Relaxed structures: MoVS2Se2

In MoVS2Se2, every Mo atom was replaced by W or Re. Each began in the structure of MoVS2Se2, and the atoms and the lattice relaxed within its symmetry.

WVS2Se2 (P3m1), spin-polarized, relaxed in PBE+D3(BJ) (VASP):
{"group": "P3m1", "cell": {"a": 3.22, "c": 12.173}, "sites": [["S", "1b", "1/3", "2/3", 0.3926], ["S", "1c", "2/3", "1/3", 0.616], ["Se", "1b", "1/3", "2/3", 0.1255], ["Se", "1c", "2/3", "1/3", 0.8675], ["V", "1a", 0, 0, 0.7313], ["W", "1a", 0, 0, 0.267]]}

ReVS2Se2 (P3m1), relaxed in PBE+D3(BJ) (VASP):
{"group": "P3m1", "cell": {"a": 3.255, "c": 11.396}, "sites": [["Re", "1a", 0, 0, 0.2652], ["S", "1b", "1/3", "2/3", 0.3939], ["S", "1c", "2/3", "1/3", 0.6126], ["Se", "1b", "1/3", "2/3", 0.1181], ["Se", "1c", "2/3", "1/3", 0.8756], ["V", "1a", 0, 0, 0.7346]]}
